Relaxed structures: WCSe

Sheets with different numbers of (010) layers were taken from layered WCSe, stacked as in the bulk. Indices refer to the conventional cell of the ordered crystal (Pmn21). Each sheet stands free in vacuum, and its atoms and in-plane lattice relaxed.

A sheet of WCSe (Pmn21), 1 layer, relaxed in PBE+D3(BJ) (GPAW):
6
Lattice="3.0912 0 0 0 4.3326 0 0 0 17.0415" pbc="T T F"
Se 0 0.798 6.204
C 0 3.527 7.412
W 1.546 2.174 7.707
W 0 0.008 9.335
C 1.546 1.36 9.629
Se 1.546 2.965 10.838

A sheet of WCSe (Pmn21), 2 layers, relaxed in PBE+D3(BJ) (GPAW):
12
Lattice="3.1485 0 0 0 4.5109 0 0 0 23.5366" pbc="T T F"
Se 0 0.871 6.38
C 0 3.619 7.45
W 1.574 2.306 7.783
W 0 0.041 9.278
C 1.574 1.348 9.605
Se 1.574 3.091 10.653
Se 0 0.836 12.884
C 0 3.604 13.931
W 1.574 2.297 14.259
W 0 0.051 15.754
C 1.574 1.364 16.086
Se 1.574 3.127 17.157
